Relaxed structures: Li2NiO2

The outermost plane of Li on both faces of a (0001) film of Li2NiO2 was replaced by Na, Cu or Ag. The film has 10 atoms in its cell. They relaxed, at the in-plane lattice that an earlier step gave it.

A (0001) film of Li2NiO2, about 10 Å thick, spin-polarized, relaxed in PBEsol (VASP):
10
Lattice="3.1023 0 0 -1.5512 2.6867 0 0 0 21.3989" pbc="T T F"
Li 1.551 0.896 6.502
O 0 1.791 7.086
Ni 0 0 8.226
O 1.551 0.896 9.366
Li 0 1.791 9.963
Li 1.551 0.896 11.436
O 0 1.791 12.033
Ni 0 0 13.173
O 1.551 0.896 14.313
Li 0 1.791 14.897

A (0001) film of Li2NiO2, about 10 Å thick, spin-polarized, relaxed in r2SCAN (VASP):
10
Lattice="3.1023 0 0 -1.5512 2.6867 0 0 0 21.3989" pbc="T T F"
Li 1.551 0.896 6.453
O 0 1.791 7.045
Ni 0 0 8.21
O 1.551 0.896 9.376
Li 0 1.791 9.99
Li 1.551 0.896 11.409
O 0 1.791 12.023
Ni 0 0 13.188
O 1.551 0.896 14.354
Li 0 1.791 14.946

A (0001) film of Li2NiO2, about 10 Å thick, with Na for the outermost Li, spin-polarized, relaxed in PBEsol (VASP):
10
Lattice="3.1023 0 0 -1.5512 2.6867 0 0 0 21.3697" pbc="T T F"
Na 1.551 0.896 5.913
O 0 1.791 7.199
Ni 0 0 8.193
O 1.551 0.896 9.355
Li 0 1.791 9.946
Li 1.551 0.896 11.424
O 0 1.791 12.014
Ni 0 0 13.177
O 1.551 0.896 14.171
Na 0 1.791 15.457

A (0001) film of Li2NiO2, about 10 Å thick, with Na for the outermost Li, spin-polarized, relaxed in r2SCAN (VASP):
10
Lattice="3.1023 0 0 -1.5512 2.6867 0 0 0 21.3697" pbc="T T F"
Na 1.551 0.896 5.896
O 0 1.791 7.113
Ni 0 0 8.165
O 1.551 0.896 9.354
Li 0 1.791 9.963
Li 1.551 0.896 11.407
O 0 1.791 12.015
Ni 0 0 13.205
O 1.551 0.896 14.257
Na 0 1.791 15.474

A (0001) film of Li2NiO2, about 10 Å thick, with Cu for the outermost Li, spin-polarized, relaxed in PBEsol (VASP):
10
Lattice="3.1023 0 0 -1.5512 2.6867 0 0 0 21.3697" pbc="T T F"
Cu 1.551 0.896 6.117
O 0 1.791 7.08
Ni 0 0 8.213
O 1.551 0.896 9.349
Li 0 1.791 9.95
Li 1.551 0.896 11.42
O 0 1.791 12.02
Ni 0 0 13.157
O 1.551 0.896 14.29
Cu 0 1.791 15.252

A (0001) film of Li2NiO2, about 10 Å thick, with Cu for the outermost Li, spin-polarized, relaxed in r2SCAN (VASP):
10
Lattice="3.1023 0 0 -1.5512 2.6867 0 0 0 21.3697" pbc="T T F"
Cu 1.551 0.896 6.034
O 0 1.791 7.052
Ni 0 0 8.193
O 1.551 0.896 9.359
Li 0 1.791 9.975
Li 1.551 0.896 11.394
O 0 1.791 12.011
Ni 0 0 13.177
O 1.551 0.896 14.318
Cu 0 1.791 15.336

A (0001) film of Li2NiO2, about 10 Å thick, with Ag for the outermost Li, spin-polarized, relaxed in PBEsol (VASP):
10
Lattice="3.1023 0 0 -1.5512 2.6867 0 0 0 21.3697" pbc="T T F"
Ag 1.551 0.896 5.582
O 0 1.791 7.272
Ni 0 0 8.189
O 1.551 0.896 9.355
Li 0 1.791 9.943
Li 1.551 0.896 11.427
O 0 1.791 12.014
Ni 0 0 13.181
O 1.551 0.896 14.098
Ag 0 1.791 15.788

A (0001) film of Li2NiO2, about 10 Å thick, with Ag for the outermost Li, spin-polarized, relaxed in r2SCAN (VASP):
10
Lattice="3.1023 0 0 -1.5512 2.6867 0 0 0 21.3697" pbc="T T F"
Ag 1.551 0.896 5.562
O 0 1.791 7.189
Ni 0 0 8.171
O 1.551 0.896 9.363
Li 0 1.791 9.965
Li 1.551 0.896 11.405
O 0 1.791 12.007
Ni 0 0 13.199
O 1.551 0.896 14.18
Ag 0 1.791 15.808
